Computed properties of Th2SeS5 (Pm)

Th2SeS5 was derived from ThSe3 (P21/m) by replacing 83.3% of the Se by S in an ordered pattern.

Method
r2SCAN+D3(BJ): meta-GGA DFT (our DFT code), gave the structure
mBJ: DFT with a model potential (VASP), at the r2SCAN+D3(BJ) geometry
rVV10: plane-wave DFT (our DFT code), relaxed for itself

Computing times, on virtual CPUs of a shared Intel Xeon (Granite Rapids) server
Method | k-points | One run
r2SCAN+D3(BJ) (our DFT code) | 4×6×3 | 2.4 min on 1 CPU
rVV10 (our DFT code) | 4×6×3 | 95 s on 1 CPU
mBJ (VASP) | 4×6×3 | not given
One run is the wall time to compute the 8-atom cell from scratch, at fixed geometry with those k-points, plus any analysis of its bands, orbitals and charges, which differs between methods.

Spin-orbit coupling is left out of the properties listed below, though the crystal holds Th. The formation energy's elemental references include the S8 molecule.

Properties
Band gap (eV): r2SCAN+D3(BJ) gives 1.88, mBJ gives 2.21, rVV10 gives 1.40
Formation energy (eV/atom): r2SCAN+D3(BJ) gives −1.811, rVV10 gives −1.641
Volume per atom (Å³): r2SCAN+D3(BJ) gives 26.35, rVV10 gives 26.85
Bulk modulus (GPa): r2SCAN+D3(BJ) gives 33, rVV10 gives 34

In r2SCAN+D3(BJ) the gap is indirect; the valence edge is mainly S p and Se p; the conduction edge is mainly S p and Se p. The machine-learned potential MACE-MPA-0+D3(BJ) has no result, as it relaxes the crystal to another structure.

Stability
At 0 K, rVV10 finds no imaginary vibration at the zone centre. Its r2SCAN+D3(BJ) energy of mixing from ThSe3 and ThS3 in the P21/m structure is −6 meV/atom.

Structure
The crystal is monoclinic (Pm). Its primitive cell in extended XYZ format, in Å:
8
Lattice="5.4552 0 -0.056 0 4.1697 0 -1.2127 0 9.2801" pbc="T T T"
S 3.497 3.127 5.09
S 0.767 1.042 4.098
S 2.389 3.127 1.553
S 4.476 3.127 1.469
S -0.32 1.042 7.639
Se 1.906 1.042 7.86
Th 0.771 3.127 6.064
Th 3.482 1.042 3.125